Crystal record: Li2CdSiGe2 (R3m)

The starting structure is that of LiAlGe (F-43m), with Al replaced by equal parts of Cd and Si in one ordered arrangement.

GPAW relaxed the cell in PBE, with GPAW's PBE PAW data sets, plane waves to 550 eV, Gaussian smearing of 0.1 eV. A copy was also relaxed with the machine-learned potential PET-OMat-S.

Computing times, on virtual CPUs of a shared server
Method | k-points | One run
PBE (GPAW) | 11×11×11 | 3.8 min on 2 CPUs
PET-OMat-S | n/a | under 1 s on 1 CPU
One run is the wall time to compute the 6-atom cell from scratch, at fixed geometry with those k-points, plus any analysis of its bands, orbitals and charges, which differs between methods.

The density of states is a broadened average over interpolated bands, and can be 20% or more from the value at the Fermi level itself.

Property | Method and value
Formation energy (eV/atom) | PBE gives −0.101, PET-OMat-S gives −0.104
Volume per atom (Å³) | PBE gives 19.32, PET-OMat-S gives 19.38
Bulk modulus (GPa) | PET-OMat-S gives 46
Density of states at E_F (states/eV per atom) | PBE gives 0.24

It has no band gap in PBE.

At 0 K, PET-OMat-S finds no imaginary vibration in a supercell of 24 atoms.

data_Li2CdSiGe2
_symmetry_space_group_name_H-M 'R3m'
_symmetry_Int_Tables_number 160
_cell_length_a 4.348
_cell_length_b 4.348
_cell_length_c 21.241
_cell_angle_alpha 90
_cell_angle_beta 90
_cell_angle_gamma 120
loop_
_atom_site_label
_atom_site_fract_x
_atom_site_fract_y
_atom_site_fract_z
Li1 0 0 0.7547
Li2 0 0 0.2432
Si1 0 0 0.0051
Ge1 0 0 0.1198
Ge2 0 0 0.6294
Cd1 0 0 0.4977